Relaxed structures: CrTe

Films of CrTe with (10-10) faces were cut to different thicknesses. Each has the bulk's composition, and bare surfaces. The in-plane lattice was held at the bulk's, and all atoms relaxed.

CrTe (P63/mmc), spin-polarized, relaxed in PBEsol (Quantum ESPRESSO):
{"group": "P6_3/mmc", "cell": {"a": 4.057, "c": 6.04}, "sites": [["Cr", "2a", 0, 0, 0], ["Te", "2c", "1/3", "2/3", 0.25]]}

The (10-10) surface of CrTe (P63/mmc), 3.5 Å film, spin-polarized, relaxed in PBEsol (Quantum ESPRESSO):
4
Lattice="4.0566 0 0 0 6.0397 0 0 0 15.3312" pbc="T T F"
Te 0 1.51 6.546
Cr 2.028 0 7.666
Cr 2.028 3.02 7.666
Te 0 4.53 8.785

The (10-10) surface of CrTe (P63/mmc), 7.0 Å film, spin-polarized, relaxed in PBEsol (Quantum ESPRESSO):
8
Lattice="4.0566 0 0 0 6.0397 0 0 0 18.8279" pbc="T T F"
Te 0 1.51 6.456
Cr 2.028 0.067 7.696
Cr 2.028 2.953 7.696
Te 0 4.53 8.713
Te 2.028 1.51 10.115
Cr 0 3.086 11.132
Cr 0 5.973 11.132
Te 2.028 4.53 12.372

The (10-10) surface of CrTe (P63/mmc), 10.5 Å film, spin-polarized, relaxed in PBEsol (Quantum ESPRESSO):
12
Lattice="4.0566 0 0 0 6.0397 0 0 0 22.3247" pbc="T T F"
Te 0 1.51 6.457
Cr 2.028 0.056 7.696
Cr 2.028 2.964 7.696
Te 0 4.53 8.775
Te 2.028 1.51 10.056
Cr 0 0 11.162
Cr 0 3.02 11.162
Te 2.028 4.53 12.269
Te 0 1.51 13.549
Cr 2.028 3.076 14.629
Cr 2.028 5.983 14.629
Te 0 4.53 15.868

The (10-10) surface of CrTe (P63/mmc), 14.0 Å film, spin-polarized, relaxed in PBEsol (Quantum ESPRESSO):
16
Lattice="4.0566 0 0 0 6.0397 0 0 0 25.8215" pbc="T T F"
Te 0 1.51 6.444
Cr 2.028 0.055 7.68
Cr 2.028 2.965 7.68
Te 0 4.53 8.768
Te 2.028 1.51 10.045
Cr 0 3.025 11.159
Cr 0 6.034 11.159
Te 2.028 4.53 12.319
Te 0 1.51 13.503
Cr 2.028 0.005 14.662
Cr 2.028 3.014 14.662
Te 0 4.53 15.776
Te 2.028 1.51 17.053
Cr 0 3.075 18.142
Cr 0 5.985 18.142
Te 2.028 4.53 19.377
